Relaxed structures from a DFT study of interstitial Al in Ga2O3 (R-3c)

They can include metastable forms and reference structures, such as a clean host or a free molecule. Learned potentials proposed many of the starting structures, and made any amorphous part.

A periodic cell (AlGa32O48, charge +3), relaxed in DD-RSH-CAM:
81
Lattice="-4.9855 -8.6352 0 -9.971 0 0 -4.9855 -2.8784 -8.9624" pbc="T T T"
Ga -14.975 -8.64 -8.677
Ga -12.468 -4.289 -8.678
Ga -7.515 -4.293 -8.677
Ga -9.988 -8.613 -8.425
O -14.161 -7.055 -7.942
O -6.554 -5.791 -7.943
O -14.243 -4.367 -7.94
O -13.984 -10.054 -7.833
O -8.977 -10.045 -7.78
O -11.732 -8.777 -7.778
O -16.679 -8.715 -7.79
O -9.259 -7.022 -7.777
O -11.546 -5.725 -7.791
O -9.234 -4.436 -7.833
O -6.731 -2.774 -7.791
O -11.735 -2.722 -7.835
Ga -12.478 -7.202 -7.014
Ga -7.52 -7.173 -7.011
Ga -9.991 -2.861 -7.035
Ga -4.987 -2.838 -7.014
Ga -14.976 -5.735 -6.866
Ga -17.462 -10.06 -6.404
Ga -12.487 -10.061 -6.403
Ga -9.99 -5.735 -6.404
O -15.739 -10.21 -5.595
O -10.74 -10.226 -5.579
O -13.24 -8.458 -5.57
O -8.224 -8.47 -5.578
O -11.007 -7.167 -5.581
O -15.784 -7.06 -5.551
O -8.225 -5.889 -5.568
O -13.427 -5.78 -5.552
O -10.725 -4.174 -5.595
O -13.492 -2.875 -5.569
O -8.491 -2.846 -5.594
O -5.744 -4.382 -5.547
Ga -14.977 -8.68 -4.802
Ga -9.989 -8.618 -4.761
Ga -12.429 -4.271 -4.803
Ga -7.549 -4.271 -4.799
Al -5.004 -5.739 -4.47
Ga -9.988 -2.864 -4.18
Ga -12.431 -7.21 -4.142
Ga -7.549 -7.21 -4.14
Ga -5.003 -2.799 -4.14
O -6.487 -8.603 -3.374
O -14.236 -7.097 -3.393
O -6.551 -5.7 -3.39
O -11.756 -5.592 -3.373
O -4.195 -4.417 -3.391
O -8.971 -4.317 -3.362
O -11.754 -3.011 -3.363
O -6.741 -3.019 -3.37
O -9.242 -1.254 -3.362
O -11.488 -8.635 -3.35
O -9.252 -7.308 -3.347
O -4.239 -1.272 -3.348
Ga -9.991 -5.746 -2.538
Ga -7.494 -1.417 -2.539
Ga -2.518 -1.419 -2.539
Ga -5.005 -5.742 -2.076
Ga -14.994 -8.639 -1.928
Ga -9.989 -8.619 -1.908
Ga -12.461 -4.306 -1.932
Ga -7.505 -4.276 -1.928
O -13.247 -8.703 -1.156
O -8.437 -5.753 -1.152
O -10.723 -4.457 -1.166
O -3.304 -2.765 -1.154
O -8.25 -2.7 -1.167
O -11.005 -1.434 -1.164
O -8.244 -8.757 -1.108
O -10.745 -7.044 -1.108
O -5.998 -1.424 -1.109
O -5.738 -7.111 -1.006
O -13.425 -5.69 -1.002
O -5.822 -4.423 -1.001
Ga -9.994 -2.866 -0.519
Ga -12.465 -7.187 -0.265
Ga -7.512 -7.19 -0.265
Ga -5.007 -2.839 -0.264

A periodic cell (AlGa32O48, charge +2, atomic moments summing to 0.8 μB), relaxed in DD-RSH-CAM:
81
Lattice="-4.9855 -8.6352 0 -9.971 0 0 -4.9855 -2.8784 -8.9624" pbc="T T T"
Ga -14.961 -8.642 -8.679
Ga -12.48 -4.326 -8.672
Ga -7.497 -4.32 -8.63
Ga -9.968 -8.635 -8.547
O -13.971 -10.05 -7.854
O -14.22 -7.069 -7.855
O -11.503 -5.754 -7.88
O -6.522 -5.781 -7.857
O -11.692 -2.75 -7.876
O -8.958 -10.075 -7.831
O -16.678 -8.756 -7.838
O -11.724 -8.746 -7.842
O -9.233 -7.053 -7.846
O -14.227 -4.452 -7.822
O -9.227 -4.433 -7.839
O -6.721 -2.759 -7.78
Ga -4.968 -2.868 -7.112
Ga -12.498 -7.173 -7.024
Ga -7.5 -7.202 -7.026
Ga -9.976 -2.843 -7.045
Ga -17.4 -10.028 -6.477
Ga -14.993 -5.813 -6.48
Ga -10.025 -5.721 -6.511
Ga -12.453 -10.024 -6.441
O -10.659 -10.041 -5.674
O -13.374 -2.886 -5.686
O -8.518 -2.787 -5.651
O -15.729 -10.194 -5.588
O -13.223 -8.495 -5.598
O -8.233 -8.491 -5.616
O -15.947 -7.216 -5.586
O -11.009 -7.106 -5.64
O -13.27 -5.885 -5.615
O -8.303 -5.926 -5.635
O -5.923 -4.339 -5.572
O -10.731 -4.172 -5.619
Ga -7.828 -4.303 -4.954
Ga -14.945 -8.648 -4.768
Ga -9.962 -8.361 -4.796
Ga -12.439 -4.378 -4.799
Ga -4.623 -2.283 -4.406
Ga -12.483 -7.212 -4.177
Ga -7.416 -7.22 -4.18
Ga -10.066 -2.85 -4.171
Al -5.606 -4.282 -3.838
O -11.436 -8.643 -3.391
O -9.169 -7.221 -3.393
O -11.714 -5.645 -3.374
O -9.047 -4.329 -3.416
O -11.795 -3.025 -3.371
O -9.037 -9.661 -3.311
O -6.445 -8.643 -3.329
O -14.148 -7.438 -3.31
O -6.559 -5.686 -3.305
O -4.007 -4.62 -3.294
O -6.863 -3.145 -3.327
O -9.203 -1.367 -3.342
Ga -9.995 -5.745 -2.553
Ga -7.445 -1.458 -2.542
Ga -2.426 -1.423 -2.448
Ga -4.866 -6.044 -2.258
Ga -14.917 -8.754 -1.932
Ga -9.943 -8.617 -1.912
Ga -12.471 -4.348 -1.929
Ga -7.54 -4.319 -1.855
O -5.948 -1.467 -1.181
O -13.193 -8.804 -1.109
O -8.215 -8.765 -1.052
O -10.714 -7.074 -1.135
O -8.458 -5.77 -1.132
O -10.728 -4.466 -1.142
O -5.745 -4.493 -1.127
O -8.262 -2.754 -1.091
O -3.264 -2.773 -1.142
O -10.957 -1.477 -1.094
O -5.704 -7.188 -1.012
O -13.4 -5.788 -1.022
Ga -12.426 -7.237 -0.289
Ga -7.484 -7.195 -0.275
Ga -9.991 -2.911 -0.296
Ga -4.994 -2.902 -0.345

A periodic cell (AlGa32O48, charge +1), relaxed in DD-RSH-CAM:
81
Lattice="-4.9855 -8.6352 0 -9.971 0 0 -4.9855 -2.8784 -8.9624" pbc="T T T"
Ga -14.963 -8.646 -8.682
Ga -12.505 -4.331 -8.664
Ga -9.954 -8.642 -8.568
Ga -7.493 -4.305 -8.614
O -13.972 -10.049 -7.851
O -11.722 -8.738 -7.863
O -9.23 -7.052 -7.857
O -6.529 -5.782 -7.862
O -11.504 -5.749 -7.883
O -9.231 -4.431 -7.851
O -11.674 -2.756 -7.905
O -8.959 -10.085 -7.84
O -16.672 -8.759 -7.84
O -14.23 -7.078 -7.846
O -14.237 -4.441 -7.799
O -6.707 -2.753 -7.765
Ga -12.498 -7.172 -7.029
Ga -7.503 -7.199 -7.025
Ga -4.96 -2.858 -7.014
Ga -9.968 -2.844 -7.041
Ga -17.396 -10.023 -6.487
Ga -15.005 -5.792 -6.452
Ga -10.018 -5.711 -6.508
Ga -12.427 -10.032 -6.426
O -10.634 -10.006 -5.693
O -11.002 -7.105 -5.654
O -8.296 -5.905 -5.652
O -13.34 -2.856 -5.704
O -8.511 -2.802 -5.655
O -15.722 -10.191 -5.593
O -13.215 -8.505 -5.603
O -8.211 -8.465 -5.642
O -15.935 -7.219 -5.582
O -13.264 -5.894 -5.628
O -5.924 -4.346 -5.56
O -10.756 -4.169 -5.638
Ga -7.8 -4.306 -4.892
Ga -14.939 -8.657 -4.764
Ga -9.938 -8.358 -4.816
Ga -12.469 -4.368 -4.805
Ga -4.583 -2.257 -4.302
Ga -12.478 -7.216 -4.185
Ga -7.404 -7.204 -4.179
Ga -10.081 -2.867 -4.18
Al -5.553 -4.147 -3.787
O -11.433 -8.647 -3.397
O -9.167 -7.166 -3.429
O -11.708 -5.663 -3.389
O -9.128 -4.347 -3.433
O -11.814 -3.026 -3.376
O -8.954 -9.52 -3.336
O -6.429 -8.634 -3.324
O -14.137 -7.482 -3.317
O -6.555 -5.657 -3.319
O -3.982 -4.761 -3.289
O -7.014 -3.198 -3.303
O -9.211 -1.39 -3.338
Ga -10.017 -5.745 -2.558
Ga -7.439 -1.476 -2.56
Ga -2.418 -1.42 -2.44
Ga -4.895 -6.075 -2.303
Ga -12.506 -4.371 -1.95
Ga -14.909 -8.771 -1.933
Ga -9.935 -8.62 -1.93
Ga -7.552 -4.324 -1.838
O -3.27 -2.777 -1.156
O -5.941 -1.479 -1.214
O -13.188 -8.821 -1.116
O -10.714 -7.084 -1.147
O -8.463 -5.774 -1.126
O -10.757 -4.475 -1.138
O -5.748 -4.481 -1.133
O -10.959 -1.482 -1.091
O -8.213 -8.763 -1.03
O -5.714 -7.197 -1.029
O -13.415 -5.817 -1.02
O -8.283 -2.762 -1.049
Ga -4.997 -2.902 -0.353
Ga -12.429 -7.252 -0.291
Ga -7.479 -7.194 -0.258
Ga -10.01 -2.925 -0.276

A periodic cell (AlGa32O48, charge +2, atomic moments summing to 0.8 μB), relaxed in DD-RSH-CAM:
81
Lattice="-4.9855 -8.6352 0 -9.971 0 0 -4.9855 -2.8784 -8.9624" pbc="T T T"
Ga -14.975 -8.641 -8.678
Ga -12.467 -4.288 -8.679
Ga -7.516 -4.293 -8.678
Ga -9.989 -8.614 -8.424
O -14.162 -7.056 -7.944
O -6.555 -5.792 -7.946
O -14.242 -4.367 -7.941
O -13.986 -10.055 -7.834
O -8.975 -10.048 -7.78
O -11.735 -8.777 -7.777
O -16.679 -8.714 -7.791
O -9.26 -7.02 -7.777
O -11.546 -5.725 -7.793
O -9.234 -4.435 -7.832
O -6.732 -2.775 -7.792
O -11.735 -2.723 -7.834
Ga -12.48 -7.2 -7.011
Ga -7.521 -7.173 -7.01
Ga -9.991 -2.861 -7.032
Ga -4.988 -2.841 -7.011
Ga -14.977 -5.737 -6.869
Ga -17.46 -10.06 -6.402
Ga -12.488 -10.063 -6.401
Ga -9.991 -5.733 -6.401
O -15.736 -10.209 -5.594
O -10.738 -10.226 -5.583
O -13.239 -8.462 -5.57
O -8.225 -8.47 -5.583
O -11.006 -7.166 -5.582
O -15.781 -7.059 -5.552
O -8.228 -5.888 -5.569
O -13.428 -5.778 -5.555
O -5.745 -4.386 -5.553
O -10.727 -4.173 -5.593
O -13.488 -2.872 -5.567
O -8.49 -2.848 -5.591
Ga -14.976 -8.679 -4.8
Ga -9.988 -8.618 -4.767
Ga -12.431 -4.271 -4.799
Ga -7.547 -4.273 -4.797
Al -5.004 -5.739 -4.47
Ga -9.989 -2.864 -4.176
Ga -12.432 -7.208 -4.145
Ga -7.547 -7.209 -4.143
Ga -5.005 -2.801 -4.142
O -11.488 -8.634 -3.353
O -6.491 -8.607 -3.375
O -14.235 -7.093 -3.387
O -6.55 -5.701 -3.386
O -11.753 -5.593 -3.371
O -4.2 -4.419 -3.389
O -8.973 -4.317 -3.361
O -11.753 -3.01 -3.359
O -6.743 -3.015 -3.371
O -9.243 -1.254 -3.359
O -9.25 -7.308 -3.348
O -4.242 -1.272 -3.35
Ga -9.99 -5.747 -2.54
Ga -7.493 -1.414 -2.541
Ga -2.52 -1.419 -2.541
Ga -5.004 -5.741 -2.073
Ga -14.992 -8.636 -1.931
Ga -9.989 -8.619 -1.91
Ga -12.461 -4.306 -1.932
Ga -7.502 -4.278 -1.93
O -13.246 -8.703 -1.154
O -10.722 -4.459 -1.167
O -3.304 -2.765 -1.153
O -8.246 -2.7 -1.167
O -11.006 -1.431 -1.164
O -8.244 -8.756 -1.11
O -10.745 -7.045 -1.11
O -8.435 -5.753 -1.15
O -5.996 -1.423 -1.108
O -5.738 -7.111 -1.003
O -13.424 -5.689 -0.998
O -5.821 -4.423 -0.999
Ga -9.992 -2.865 -0.52
Ga -12.463 -7.188 -0.265
Ga -7.513 -7.19 -0.264
Ga -5.007 -2.838 -0.263
